Computed properties of Pb2GeSiTe8 (C2/m)

Pb2GeSiTe8 was derived from Sn2GeSiO8 (C2/m; itself made from SnO2 by substitution) by replacing Sn by Pb, then replacing O by Te.

Our DFT code relaxed the cell in r2SCAN, with our DFT code's soft PAW datasets, plane waves to 500 eV, Gaussian smearing of 0.1 eV. A copy was also relaxed with PBEsol (our DFT code) and the machine-learned potential MACE-MPA-0.

Computing times, on virtual CPUs of a shared AMD EPYC server
Method | k-points | One run
r2SCAN (our DFT code) | 5×5×5 | 92 s on 2 CPUs
PBEsol (our DFT code) | 5×5×5 | 96 s on 1 CPU
SCAN+rVV10 (VASP) | 5×5×5 | not given
r2SCAN+rVV10 (our DFT code) | 5×5×5 | 62 s on 2 CPUs
HSE06 (our DFT code) | 5×5×5 | 67 s on 12 CPUs
MACE-MPA-0 | n/a | under 1 s on 1 CPU
One run is the wall time to compute the 12-atom cell from scratch, at fixed geometry with those k-points, plus any analysis of its bands, orbitals and charges, which differs between methods.

An atom moved by 0.9 Å as the cell relaxed, so its bonds may not be those that it was built with. The cell's proportions changed by 55% as it relaxed. A machine-learned potential finds that this structure, once disturbed, distorts and gains at least 106 meV per atom. The density of states is a broadened average over interpolated bands, and can be 20% or more from the value at the Fermi level itself.

The crystal is monoclinic (C2/m). Its primitive cell in POSCAR format:
Pb2GeSiTe8
1.0
8.7627 -4.0813 -0.1386
8.7627 4.0813 -0.1386
-0.1529 0 5.8498
Te Si Ge Pb
8 1 1 2
Direct
0.3577 0.8533 0.8251
0.6423 0.1467 0.1749
0.8972 0.8972 0.5633
0.6406 0.6406 0.2195
0.8533 0.3577 0.8251
0.1467 0.6423 0.1749
0.3594 0.3594 0.7805
0.1028 0.1028 0.4367
0.5 0.5 0
0 0 0
0.5 0 0.5
0 0.5 0.5

At 0 K, r2SCAN finds it unstable, with imaginary vibration at the zone centre (down to 60i cm⁻¹). In r2SCAN it is unstable against its elements.

Property | Method and value
Formation energy (eV/atom) | r2SCAN gives 0.091, PBEsol gives 0.087, MACE-MPA-0 gives 0.025
Volume per atom (Å³) | r2SCAN gives 34.85, PBEsol gives 33.05, MACE-MPA-0 gives 34.56
Bulk modulus (GPa) | MACE-MPA-0 gives 28
Density of states within 0.4 eV of E_F (states/eV per atom) | r2SCAN gives 0.32, PBEsol gives 0.38

It has no band gap in r2SCAN, and the states at the Fermi level are mainly Te p.